Relaxed structures: ZnAl3

In ZnAl3, every Al atom was replaced by Li or Ga. Each began in the structure of ZnAl3, and the atoms and the lattice relaxed within its symmetry.

ZnAl3 (I4/mmm), relaxed in LDA (GPAW):
{"group": "I4/mmm", "cell": {"a": 3.924, "c": 7.988}, "sites": [["Al", "2b", 0, 0, 0.5], ["Al", "4d", 0, 0.5, 0.25], ["Zn", "2a", 0, 0, 0]]}

ZnAl3 (I4/mmm), relaxed in r2SCAN (our DFT code):
{"group": "I4/mmm", "cell": {"a": 3.956, "c": 8.025}, "sites": [["Al", "2b", 0, 0, 0.5], ["Al", "4d", 0, 0.5, 0.25], ["Zn", "2a", 0, 0, 0]]}

ZnLi3 (I4/mmm), relaxed in PBEsol (our DFT code):
{"group": "I4/mmm", "cell": {"a": 4.125, "c": 7.486}, "sites": [["Li", "2b", 0, 0, 0.5], ["Li", "4d", 0, 0.5, 0.25], ["Zn", "2a", 0, 0, 0]]}

ZnLi3 (I4/mmm), relaxed in LDA (GPAW):
{"group": "I4/mmm", "cell": {"a": 4.047, "c": 7.351}, "sites": [["Li", "2b", 0, 0, 0.5], ["Li", "4d", 0, 0.5, 0.25], ["Zn", "2a", 0, 0, 0]]}

ZnGa3 (I4/mmm), relaxed in PBEsol (our DFT code):
{"group": "I4/mmm", "cell": {"a": 4.165, "c": 7.763}, "sites": [["Ga", "2b", 0, 0, 0.5], ["Ga", "4d", 0, 0.5, 0.25], ["Zn", "2a", 0, 0, 0]]}

ZnGa3 (I4/mmm), relaxed in LDA (GPAW):
{"group": "I4/mmm", "cell": {"a": 4.124, "c": 7.673}, "sites": [["Ga", "2b", 0, 0, 0.5], ["Ga", "4d", 0, 0.5, 0.25], ["Zn", "2a", 0, 0, 0]]}

ZnLi3 (I4/mmm), held on the lattice of ZnAl3, relaxed in PBEsol (our DFT code):
{"group": "I4/mmm", "cell": {"a": 3.959, "c": 8.067}, "sites": [["Li", "2b", 0, 0, 0.5], ["Li", "4d", 0, 0.5, 0.25], ["Zn", "2a", 0, 0, 0]]}

ZnLi3 (I4/mmm), held on the lattice of ZnAl3, relaxed in LDA (GPAW):
{"group": "I4/mmm", "cell": {"a": 3.924, "c": 7.988}, "sites": [["Li", "2b", 0, 0, 0.5], ["Li", "4d", 0, 0.5, 0.25], ["Zn", "2a", 0, 0, 0]]}
